Crystal record: Hf2V2SiGe (I4mm)

This crystal was built from HfVGe (I4/mmm) by replacing 50% of the Ge by Si in an ordered pattern, then rearranging the Si and Ge atoms into a pattern of space group I4mm.

VASP relaxed the cell in r2SCAN, with PBE PAW potentials (Si, V_sv, Ge_d, Hf_pv), a 500 eV cutoff, Gaussian smearing of 0.1 eV. That geometry also served for the hybrid HSE06 (VASP) and RPA@r2SCAN (VASP). A copy was also relaxed with the machine-learned potential PET-OMat-S.

Computing times, on virtual CPUs of a shared Intel Xeon server
Method | k-points | One run
r2SCAN (VASP) | 10×10×10 | not given
r2SCAN (GPAW) | 10×10×10 | 7.6 min on 8 CPUs
SCAN (VASP) | 10×10×10 | not given
HSE06 (VASP) | 8×8×8 | not given
RPA@r2SCAN (VASP) | n/a | not given
PET-OMat-S | n/a | under 1 s on 1 CPU
PBEsol+DMFT (w2dynamics) | 10×10×10 | not given
One run is the wall time to compute the 6-atom cell from scratch, at fixed geometry with those k-points, plus any analysis of its bands, orbitals and charges, which differs between methods. HSE06 (VASP) takes its exact exchange from every second k-point along each axis. The RPA's time for a cell covers about twenty starts of its program, on the primitive cell and several k-meshes, which count as one run. DMFT's k-points and times are for primitive cells, which can have fewer atoms, and one run covers its bands and all the iterations of its loop.

The RPA's numerical error is about 5 meV per atom in a crystal with a clear gap and 15 in one without, or at times three times that, so it doesn't resolve smaller differences. HSE06 tends to make a metal's bands too wide and its moments too large, so a GGA is often nearer to measurement. The density of states is a broadened average over interpolated bands, and can be 20% or more from the value at the Fermi level itself.

The crystal is tetragonal, I4mm (No. 107), with a = 3.681 Å, c = 14.271 Å. Its sites are V 4b (0, 1/2, 0.4980); Si 2a (0, 0, 0.3730); Ge 2a (0, 0, 0.6277); Hf 2a (0, 0, 0.1787), 2a (0, 0, 0.8244).

Property | Method and value
Formation energy (eV/atom) | r2SCAN gives −0.727, RPA@r2SCAN gives −0.670, PET-OMat-S gives −0.663
Volume per atom (Å³) | r2SCAN gives 16.11, PET-OMat-S gives 16.32
Bulk modulus (GPa) | PET-OMat-S gives 158
Density of states at E_F (states/eV per atom) | r2SCAN gives 0.46, HSE06 gives 0.34

It has no band gap in r2SCAN, and the states at the Fermi level are mainly V d and Hf d. It has none in HSE06 either. Dynamical mean-field theory (PBEsol+DMFT in w2dynamics; U = 4.9 eV and J = 0.64 eV on V d) describes the paramagnet at 600 K. Such results depend on U and J. The paramagnet is a Fermi liquid. It has a mass enhancement of 1.2 and no large unscreened d moment.

At 0 K, PET-OMat-S finds no imaginary vibration in a supercell of 24 atoms.